Relaxed structures: Cd3SSe2

The amount of P in Cd3SSe2 was varied, by putting it in place of one Se atom (site 2 of 4) in cells of 36 and 12 atoms. In each cell the atoms and the lattice relaxed.

P substituting for Se (site 2 of 4) in Cd3SSe2 (P3m1), 8.33% P, spin-polarized, relaxed in r2SCAN (VASP):
{"group": "P31m", "cell": {"a": 7.379, "c": 21.004}, "sites": [["Cd", "1a", 0, 0, 0.1668], ["Cd", "1a", 0, 0, 0.66], ["Cd", "2b", "1/3", "2/3", 0.1671], ["Cd", "2b", "1/3", "2/3", 0.6655], ["Cd", "3c", 0, 0.331, 0.3251], ["Cd", "3c", 0, 0.3332, 0.8366], ["Cd", "3c", 0, 0.6665, 0.0085], ["Cd", "3c", 0, 0.6838, 0.4974], ["P", "1a", 0, 0, 0.5411], ["S", "1a", 0, 0, 0.0453], ["S", "2b", "1/3", "2/3", 0.0455], ["S", "3c", 0, 0.3332, 0.2037], ["Se", "2b", "1/3", "2/3", 0.5389], ["Se", "3c", 0, 0.3313, 0.7107], ["Se", "3c", 0, 0.6649, 0.3703], ["Se", "3c", 0, 0.6666, 0.882]]}

P substituting for Se (site 2 of 4) in Cd3SSe2 (P3m1), 8.33% P, spin-polarized, relaxed in PBEsol (VASP):
{"group": "P31m", "cell": {"a": 7.323, "c": 20.804}, "sites": [["Cd", "1a", 0, 0, 0.167], ["Cd", "1a", 0, 0, 0.6597], ["Cd", "2b", "1/3", "2/3", 0.1673], ["Cd", "2b", "1/3", "2/3", 0.6652], ["Cd", "3c", 0, 0.3308, 0.3252], ["Cd", "3c", 0, 0.3332, 0.8365], ["Cd", "3c", 0, 0.6665, 0.0087], ["Cd", "3c", 0, 0.6836, 0.4978], ["P", "1a", 0, 0, 0.5406], ["S", "1a", 0, 0, 0.0452], ["S", "2b", "1/3", "2/3", 0.0455], ["S", "3c", 0, 0.3332, 0.2036], ["Se", "2b", "1/3", "2/3", 0.5387], ["Se", "3c", 0, 0.3311, 0.7105], ["Se", "3c", 0, 0.6647, 0.3704], ["Se", "3c", 0, 0.6666, 0.8821]]}

P substituting for Se (site 2 of 4) in Cd3SSe2 (P3m1), 25% P, relaxed in r2SCAN (VASP):
12
Lattice="4.2253 0 0 -2.1126 3.6592 0 0 0 21.041" pbc="T T T"
Cd 0 0 0.161
S 0 2.439 0.963
Cd 0 2.439 3.516
S 2.113 1.22 4.309
Cd 2.113 1.22 6.861
Se 0 0 7.836
Cd 0 0 10.527
P 0 2.439 11.363
Cd 0 2.439 13.879
Se 2.113 1.22 14.935
Cd 2.113 1.22 17.564
Se 0 0 18.551

P substituting for Se (site 2 of 4) in Cd3SSe2 (P3m1), 25% P, relaxed in PBEsol (VASP):
12
Lattice="4.1919 0 0 -2.096 3.6303 0 0 0 20.8402" pbc="T T T"
Cd 0 0 0.164
S 0 2.42 0.954
Cd 0 2.42 3.487
S 2.096 1.21 4.269
Cd 2.096 1.21 6.799
Se 0 0 7.77
Cd 0 0 10.44
P 0 2.42 11.243
Cd 0 2.42 13.736
Se 2.096 1.21 14.784
Cd 2.096 1.21 17.391
Se 0 0 18.373
